Relaxed structures from a DFT study of Se on O's site in MgO (Fm-3m)

They can include metastable forms and reference structures, such as a clean host or a free molecule. Learned potentials proposed many of the starting structures, and made any amorphous part.

A periodic cell (Mg39O38Se, charge +2, net moment 2 μB), relaxed in DD-RSH-CAM:
78
Lattice="-6.306 4.204 6.306 -6.306 -6.306 4.204 6.306 4.204 6.306" pbc="T T T"
O -2.115 -2.13 2.121
Mg -2.138 -0.045 2.109
O -0.035 -0.032 2.093
Mg -4.249 -4.26 3.906
O -4.204 -2.145 4.242
Mg -2.098 -2.104 4.221
Mg -4.204 0.038 4.181
O -2.108 0.011 4.202
Mg -0.001 0.007 4.184
O -4.202 2.106 4.2
Mg -2.136 2.113 4.222
O 0.039 2.111 4.159
Mg 2.149 2.163 4.5
Mg -6.611 -4.247 6.26
Se -4.203 -4.202 6.305
O -6.272 -2.135 6.301
O -2.065 -2.065 6.312
Mg -4.156 -1.804 6.342
Mg -6.326 0.035 6.292
Mg -2.059 0.043 6.291
O 0.015 0.033 6.284
O -4.202 0.079 6.295
O -6.303 2.103 6.32
Mg -4.203 2.089 6.275
O -2.088 2.12 6.309
Mg -0.015 2.12 6.343
O -4.214 4.172 6.277
O 0.002 4.207 6.315
O 4.196 4.204 6.316
Mg 6.287 4.195 6.294
O 2.107 2.116 6.383
O -8.408 -2.1 8.396
Mg -6.302 -2.104 8.404
O -4.192 -2.066 8.434
Mg -2.081 -2.088 8.416
Mg -8.39 -0.013 8.369
O -6.318 -0.014 8.402
Mg -4.203 0.018 8.436
O -2.102 0.003 8.391
Mg -0.036 -0.006 8.37
O -4.204 2.028 8.416
Mg -6.347 2.063 8.419
Mg -2.08 2.071 8.419
O -0.001 2.102 8.421
Mg 2.103 2.112 8.397
Mg -4.25 3.91 8.368
O -2.134 4.242 8.41
Mg 0.038 4.181 8.418
O 2.103 4.187 8.426
Mg -8.409 -2.096 10.511
Mg -4.198 -2.06 10.549
Mg -6.269 -0.006 10.489
O -4.204 0 10.511
Mg -2.136 -0.005 10.47
O -0.031 -0.013 10.481
O -6.298 2.096 10.508
Mg -4.202 2.069 10.53
O -2.109 2.106 10.508
Mg -0.004 2.093 10.516
Mg -2.096 4.218 10.501
O 0.009 4.205 10.509
O -4.202 4.252 10.469
O -2.068 6.324 10.536
Mg 0.037 6.316 10.547
O -8.445 -0.004 10.551
O -6.217 0.001 12.612
Mg -4.203 0.002 12.61
O -2.189 0.003 12.609
O -4.202 2.124 12.591
Mg -2.137 2.13 12.599
Mg -6.268 2.152 12.602
Mg -4.203 4.199 12.62
O -2.098 4.209 12.596
Mg -2.064 6.317 12.647
Mg -8.101 0.048 12.655
O -4.206 4.195 14.635
O -6.296 2.107 14.701
Mg -4.208 2.065 14.672

A periodic cell (Mg39O38Se, charge +1, net moment 1 μB), relaxed in DD-RSH-CAM:
78
Lattice="-6.306 4.204 6.306 -6.306 -6.306 4.204 6.306 4.204 6.306" pbc="T T T"
O -2.105 -2.114 2.118
Mg -2.124 -0.026 2.112
O -0.02 -0.012 2.099
Mg -4.258 -4.229 3.93
O -4.21 -2.085 4.194
Mg -2.112 -2.105 4.227
Mg -4.205 0.028 4.175
O -2.102 0.016 4.204
Mg 0.015 0.012 4.184
O -4.201 2.1 4.201
Mg -2.124 2.113 4.223
O 0.025 2.116 4.18
Mg 2.161 2.137 4.481
Mg -6.58 -4.174 6.253
Se -4.202 -4.199 6.307
O -6.354 -2.051 6.303
O -2.077 -2.081 6.312
Mg -4.227 -1.831 6.329
Mg -6.341 0.03 6.302
Mg -2.073 0.028 6.294
O 0.007 0.021 6.293
O -4.205 0.075 6.299
O -6.297 2.105 6.328
Mg -4.201 2.098 6.283
O -2.089 2.106 6.303
Mg -0.013 2.116 6.329
O -4.205 4.168 6.262
Mg -2.1 4.206 6.312
O 0.006 4.208 6.311
O 4.2 4.208 6.32
O 2.107 2.119 6.381
O -8.409 -2.097 8.406
Mg -6.303 -2.094 8.405
Mg -2.093 -2.094 8.409
Mg -8.391 -0.004 8.389
O -6.315 0.005 8.414
Mg -4.203 0.014 8.434
O -2.106 0.006 8.389
Mg -0.035 -0.003 8.376
O -4.199 2.037 8.418
Mg -6.33 2.084 8.423
Mg -2.063 2.082 8.415
O 0.013 2.091 8.408
Mg 2.105 2.122 8.407
Mg -4.177 3.943 8.388
O -2.05 4.163 8.413
Mg 0.03 4.168 8.416
O 2.105 4.205 8.41
O -4.199 -2.057 8.455
Mg -4.201 -2.057 10.54
Mg -0.004 -2.1 10.511
O -8.428 -0.004 10.537
Mg -6.279 -0.002 10.494
O -4.203 0.011 10.516
Mg -2.131 0 10.471
O -0.051 0.001 10.461
O -6.301 2.096 10.512
Mg -4.199 2.084 10.542
O -2.108 2.099 10.511
Mg -0.003 2.111 10.513
O -4.194 4.196 10.524
Mg -2.094 4.205 10.51
O 0.01 4.216 10.512
O -2.046 6.314 10.562
Mg 0.033 6.316 10.552
O -6.23 0.002 12.614
Mg -4.202 0.005 12.613
O -2.174 0.007 12.613
Mg -6.28 2.137 12.605
O -4.202 2.111 12.613
Mg -2.128 2.147 12.607
Mg -4.202 4.193 12.616
O -2.11 4.225 12.615
Mg -2.062 6.319 12.648
Mg -8.13 -0.02 12.667
O -4.205 4.196 14.642
O -6.297 2.107 14.703
Mg -4.202 2.067 14.687

A periodic cell (Mg39O38Se), relaxed in DD-RSH-CAM:
78
Lattice="-6.306 4.204 6.306 -6.306 -6.306 4.204 6.306 4.204 6.306" pbc="T T T"
O -2.111 -2.114 2.098
O -0.059 -0.055 2.104
Mg -2.124 -0.029 2.103
Mg -4.202 -4.21 3.971
O -4.202 -2.047 4.142
Mg -6.304 -6.3 4.209
Mg -2.101 -2.107 4.207
Mg -4.204 0.021 4.166
O -2.108 0.009 4.2
Mg 0.003 0.01 4.197
O -4.202 2.092 4.196
Mg -2.122 2.109 4.233
O -0.057 2.109 4.26
Mg 2.101 2.111 4.434
Mg -6.542 -4.2 6.303
Se -4.203 -4.199 6.305
O -6.364 -2.044 6.299
O -2.041 -2.042 6.298
Mg -4.203 -1.869 6.294
Mg -6.333 0.024 6.295
Mg -2.072 0.025 6.296
O 0.01 0.017 6.307
O -4.203 0.052 6.291
O -6.297 2.101 6.319
Mg -4.204 2.087 6.287
O -2.11 2.103 6.319
Mg -0.028 2.113 6.327
O -4.203 4.146 6.255
O 2.103 2.117 6.355
O -8.415 -2.101 8.401
Mg -6.304 -2.105 8.399
Mg -2.104 -2.104 8.398
Mg -8.377 -0.006 8.386
O -6.295 0.004 8.391
Mg -4.202 0.018 8.424
O -2.109 0.006 8.392
Mg -0.027 -0.006 8.385
Mg -6.334 2.082 8.415
O -4.204 2.052 8.419
Mg -2.074 2.083 8.415
O 0.009 2.09 8.405
Mg 2.102 2.122 8.389
Mg -4.204 3.973 8.414
O -2.041 4.15 8.412
Mg 0.024 4.176 8.41
O 2.103 4.213 8.394
O -4.204 -2.041 8.458
Mg -8.408 -2.094 10.516
O -6.298 -2.098 10.515
Mg -4.203 -2.063 10.526
O -2.108 -2.098 10.514
O -8.347 -0.002 10.453
Mg -6.281 -0.001 10.477
O -4.203 0.015 10.515
Mg -2.124 -0.002 10.476
O -0.058 -0.003 10.453
O -6.297 2.098 10.511
Mg -4.202 2.086 10.546
O -2.107 2.099 10.511
Mg 0.004 2.097 10.513
Mg -2.104 4.216 10.504
O 0.007 4.212 10.506
Mg 0.025 6.312 10.54
O -4.204 4.154 10.57
O -2.04 6.315 10.565
Mg -8.169 0.003 12.61
O -6.246 0.003 12.611
Mg -4.202 0.002 12.61
O -2.159 0.002 12.61
Mg -6.282 2.136 12.607
O -4.202 2.097 12.625
Mg -2.124 2.136 12.607
Mg -4.203 4.189 12.628
O -2.11 4.221 12.614
Mg -2.074 6.316 12.632
O -6.298 2.103 14.706
Mg -4.204 2.068 14.696
O -4.202 4.194 14.662
